Relaxed structures: P2WO8

The amount of As in P2WO8 was varied, by putting it in place of one P atom (site 1 of 2) in cells of 44 and 22 atoms. In each cell the atoms and the lattice relaxed.

As substituting for P (site 1 of 2) in P2WO8 (C2/m), 12.5% As, relaxed in r2SCAN+rVV10:
44
Lattice="7.677 2.5804 -0.0664 -1.4409 5.1622 6.7995 -1.4403 -5.1619 6.7995" pbc="T T T"
O 7.17 2.579 1.587
W 1.147 0 1.98
O 3.237 0 2.425
P 4.713 -0.002 2.602
O 5.228 1.234 3.347
O 1.045 -1.355 3.372
O 1.048 1.357 3.37
O 5.155 3.938 3.369
P 1.561 2.576 4.149
O 3.03 2.57 4.351
W 5.161 2.594 4.752
O -0.854 0.042 5.095
O 0.729 -2.576 5.487
O 0.737 2.577 5.488
O 2.188 0.004 5.831
O 4.743 -1.266 6.024
O 4.753 1.265 6.013
O 4.709 3.95 6.025
O 2.442 5.156 6.01
O 4.703 6.371 6.034
As 3.679 0.005 6.43
P 3.831 5.157 6.464
P 0.98 -2.547 7.064
P 0.983 2.547 7.065
O 0.172 -3.794 7.525
O 2.378 -2.474 7.493
O 0.067 -1.366 7.514
O 0.067 1.368 7.516
O 2.381 2.473 7.496
O 0.174 3.793 7.527
O 4.061 5.151 8.046
O 4.049 0.01 8.116
O 5.657 2.579 8.444
W -0.359 0 8.792
O 1.734 0.003 9.195
P 3.2 0.003 9.42
O -0.396 -1.357 10.185
O 3.712 1.223 10.182
O -0.403 1.357 10.187
O 3.781 3.931 10.162
P 0.115 2.585 10.949
O 1.584 2.589 11.155
W 3.716 2.568 11.566
O -2.3 -0.039 11.914

As substituting for P (site 1 of 2) in P2WO8 (C2/m), 12.5% As, relaxed in rVV10:
44
Lattice="7.7374 2.613 -0.0745 -1.4589 5.2282 6.8934 -1.4579 -5.2277 6.8933" pbc="T T T"
O 7.205 2.613 1.606
W 1.146 0 2.003
O 3.268 -0.001 2.44
P 4.759 -0.003 2.634
O 1.041 -1.375 3.414
O 5.275 1.25 3.39
O 1.045 1.375 3.413
O 5.196 3.988 3.413
P 1.56 2.609 4.204
O 3.044 2.601 4.424
W 5.207 2.628 4.816
O -0.842 0.048 5.16
O 0.694 -2.611 5.549
O 0.702 2.612 5.55
O 2.198 0.003 5.897
O 4.815 -1.285 6.117
O 4.822 1.283 6.103
O 4.764 4.002 6.114
O 2.465 5.222 6.106
O 4.758 6.451 6.125
As 3.711 0.004 6.519
P 3.872 5.223 6.559
P 0.963 -2.58 7.15
P 0.966 2.58 7.152
O 0.143 -3.842 7.616
O 2.378 -2.502 7.581
O 0.032 -1.385 7.604
O 0.032 1.386 7.606
O 2.38 2.502 7.585
O 0.145 3.841 7.618
O 4.111 0.012 8.241
O 4.123 5.215 8.165
O 5.671 2.611 8.559
W -0.38 0 8.907
O 1.744 0.001 9.297
P 3.223 0.003 9.546
O -0.416 -1.375 10.321
O 3.732 1.238 10.322
O -0.422 1.374 10.323
O 3.811 3.982 10.302
P 0.097 2.618 11.098
O 1.58 2.626 11.323
W 3.744 2.6 11.725
O -2.306 -0.046 12.071

As substituting for P (site 1 of 2) in P2WO8 (C2/m), 25% As, relaxed in r2SCAN+rVV10:
22
Lattice="0 5.1787 0 -1.4492 0 6.8444 7.6663 -2.5894 -0.076" pbc="T T T"
P 2.393 2.589 0.245
O 1.54 1.372 0.717
O 3.8 2.589 0.66
O 1.54 3.807 0.717
O 5.515 0 1.336
O 7.118 2.589 1.644
W 1.113 0 1.997
O 3.199 0 2.398
P 4.664 0 2.641
O 5.155 -1.231 3.4
O 5.155 1.231 3.4
O 1.056 1.364 3.39
O 1.056 3.814 3.39
P 1.551 2.589 4.177
O 3.014 2.589 4.421
W 5.173 2.589 4.787
O -0.824 0 5.097
O 0.696 2.589 5.506
O 2.212 0 5.911
O 4.774 -1.267 6.068
O 4.774 1.267 6.068
As 3.714 0 6.483

As substituting for P (site 1 of 2) in P2WO8 (C2/m), 25% As, relaxed in rVV10:
22
Lattice="0 5.2467 0 -1.4711 0 6.9403 7.7344 -2.6234 -0.0872" pbc="T T T"
P 2.394 2.623 0.237
O 1.526 1.39 0.712
O 3.817 2.623 0.657
O 1.526 3.857 0.712
O 5.601 0 1.369
O 7.16 2.623 1.662
W 1.113 0 2.018
O 3.23 0 2.402
P 4.708 0 2.673
O 5.194 -1.246 3.446
O 5.194 1.246 3.446
O 1.058 1.383 3.431
O 1.058 3.863 3.431
P 1.552 2.623 4.233
O 3.029 2.623 4.499
W 5.223 2.623 4.851
O -0.816 0 5.158
O 0.661 2.623 5.568
O 2.224 0 5.985
O 4.847 -1.285 6.16
O 4.847 1.285 6.16
As 3.75 0 6.574
